Relaxed structures: GeSi3O8

One point defect at a time was put into GeSi3O8: O vacancy (site 3 of 3); Si vacancy (site 2 of 2); O interstitial. The perfect cell has 36 atoms. Its lattice was held, and the atoms relaxed.

GeSi3O8 (C2/m), relaxed in LDA (VASP):
{"group": "C2/m", "cell": {"a": 8.42, "b": 5.451, "c": 4.222, "beta": 90.41}, "sites": [["Ge", "2b", 0, 0.5, 0], ["O", "4i", 0.1535, 0.5, 0.6792], ["O", "4i", 0.1551, 0, 0.6995], ["O", "8j", 0.0996, 0.2384, 0.1984], ["Si", "2a", 0, 0, 0], ["Si", "4f", 0.25, 0.25, 0.5]]}

A neutral O vacancy (site 3 of 3) in GeSi3O8 (C2/m), 36-atom cell, relaxed in LDA (VASP):
35
Lattice="4.1947 -2.7255 -4.2065 -4.2249 -2.7255 -4.2366 -0.0151 5.451 -4.2215" pbc="T T T"
O 0.791 -1.28 -9.276
O 0.771 1.265 -9.312
Si -4.23 2.719 -8.46
Ge -0.038 -2.727 -8.442
Si 0.09 0.003 -8.331
O -0.894 1.264 -7.658
O -0.853 -4.17 -7.602
O -0.872 -1.274 -7.63
O 3.357 1.439 -7.581
O -2.913 2.715 -7.203
O 1.257 -2.715 -7.08
O -2.961 -0.003 -7.084
O 1.319 0.026 -7.137
O 1.213 2.716 -7.143
Si -2.143 -1.372 -6.345
Si 2.094 -1.354 -6.302
Si -2.129 1.356 -6.348
Si 2.132 1.472 -6.264
Si 2.082 4.017 -6.326
O -1.317 -2.729 -5.603
O -1.313 2.72 -5.59
O 2.878 -2.736 -5.476
O -1.328 0.008 -5.501
O 2.907 0.006 -5.543
O -3.387 -1.431 -5.071
O 0.811 -1.289 -5.073
O 0.82 4.135 -5.057
O 0.821 1.316 -5.039
Ge -0.05 -2.729 -4.266
Si -0.009 0.001 -4.213
Ge -0.028 2.726 -4.212
O -0.87 -1.293 -3.405
O -0.858 1.3 -3.378
O 1.297 -0.013 -2.953
Si -2.113 -1.366 -2.136

A neutral Si vacancy (site 2 of 2) in GeSi3O8 (C2/m), 36-atom cell, spin-polarized, relaxed in LDA (VASP):
{"group": "P-1", "cell": {"a": 6.536, "b": 6.575, "c": 6.895, "alpha": 86.09, "beta": 86.39, "gamma": 79.91}, "sites": [["Ge", "1e", 0.5, 0.5, 0], ["Ge", "2i", 0.1586, 0.155, 0.682], ["O", "2i", 0.0587, 0.732, 0.8953], ["O", "2i", 0.0866, 0.2862, 0.4289], ["O", "2i", 0.0988, 0.8807, 0.2392], ["O", "2i", 0.1199, 0.4188, 0.7737], ["O", "2i", 0.217, 0.9017, 0.5658], ["O", "2i", 0.2472, 0.4448, 0.1102], ["O", "2i", 0.2612, 0.0408, 0.9062], ["O", "2i", 0.2826, 0.583, 0.4378], ["O", "2i", 0.3853, 0.0796, 0.236], ["O", "2i", 0.4179, 0.2169, 0.5601], ["O", "2i", 0.4229, 0.6192, 0.7585], ["O", "2i", 0.4541, 0.7581, 0.1087], ["Si", "1c", 0, 0.5, 0], ["Si", "1d", 0.5, 0, 0], ["Si", "2i", 0.165, 0.6627, 0.6689], ["Si", "2i", 0.331, 0.3308, 0.3375], ["Si", "2i", 0.3356, 0.8316, 0.3364]]}

A neutral O interstitial in GeSi3O8 (C2/m), 36-atom cell, relaxed in LDA (VASP):
37
Lattice="4.1947 -2.7255 -4.2065 -4.2249 -2.7255 -4.2366 -0.0151 5.451 -4.2215" pbc="T T T"
Si -2.117 1.313 -10.555
O -1.401 0.009 -9.695
O 0.591 -1.181 -9.405
O 0.777 1.306 -9.274
Ge 0.012 -2.716 -8.506
Si -0.095 0.018 -8.432
Ge -0.029 2.714 -8.436
O -0.896 -1.352 -7.666
O -0.851 -4.153 -7.643
O -0.882 1.304 -7.552
O 3.359 1.425 -7.587
O -2.94 2.804 -7.255
O 1.285 -0.037 -7.196
O 1.266 -2.703 -7.086
O -2.892 -0.006 -7.125
O 1.265 2.695 -7.077
Si -2.1 -1.442 -6.39
Si -2.27 1.492 -6.415
Si 2.083 -4.044 -6.32
Si 2.119 -1.368 -6.333
Si 2.08 1.342 -6.338
O -1.301 -2.792 -5.579
O -0.924 -0.401 -5.578
O 2.896 -0.005 -5.583
O -1.357 2.797 -5.59
O 2.907 -2.735 -5.494
O -3.364 -1.432 -5.122
O -1.866 0.534 -5.112
O 0.816 1.265 -5.061
O 0.811 4.141 -5.061
O 0.974 -1.37 -4.973
Si 0.134 -0.057 -4.15
Ge -0.032 2.705 -4.24
O -0.812 -1.299 -3.365
O -0.714 1.28 -3.286
O 1.344 -0.052 -2.935
Si -0.016 0.002 -0.041
